Crystal record: Sc3RhCu2Ge3 (Amm2)

Sc3RhCu2Ge3 was built from Sc3RhCo2Ge3 (Amm2) by replacing Co by Cu.

r2SCAN: meta-GGA DFT (VASP), gave the structure
PBEsol: plane-wave DFT (Quantum ESPRESSO), relaxed for itself
SevenNet-l3i5: machine-learned potential, relaxed for itself

Computing times, on virtual CPUs of a shared Intel Xeon server
Method | k-points | One run
r2SCAN (VASP) | 9×6×6 | not given
PBEsol (Quantum ESPRESSO) | 9×6×6 | 3.7 min on 8 CPUs
SevenNet-l3i5 | n/a | 1.2 s on 1 CPU
One run is the wall time to compute the 9-atom cell from scratch, at fixed geometry with those k-points, plus any analysis of its bands, orbitals and charges, which differs between methods.

The density of states is a broadened average over interpolated bands, and can be 20% or more from the value at the Fermi level itself.

data_Sc3RhCu2Ge3
_symmetry_space_group_name_H-M 'Amm2'
_symmetry_Int_Tables_number 38
_cell_length_a 3.932
_cell_length_b 11.413
_cell_length_c 6.536
_cell_angle_alpha 90
_cell_angle_beta 90
_cell_angle_gamma 90
loop_
_atom_site_label
_atom_site_fract_x
_atom_site_fract_y
_atom_site_fract_z
Sc1 0 0 0.993
Sc2 0 0.2906 0.136
Cu1 0.5 0.1225 0.3039
Ge1 0 0 0.4196
Ge2 0.5 0.3336 0.427
Rh1 0.5 0 0.6657

Property | r2SCAN | PBEsol | SevenNet-l3i5
Formation energy (eV/atom) | −0.804 | −0.803 | −0.759
Volume per atom (Å³) | 16.30 | 15.84 | 16.57
Bulk modulus (GPa) | n/a | n/a | 116
Density of states at E_F (states/eV per atom) | 0.51 | 0.54 | n/a

It has no band gap in r2SCAN, and the states at the Fermi level are mainly Sc d and Rh d.

At 0 K, SevenNet-l3i5 finds a vibration that is very soft or unstable.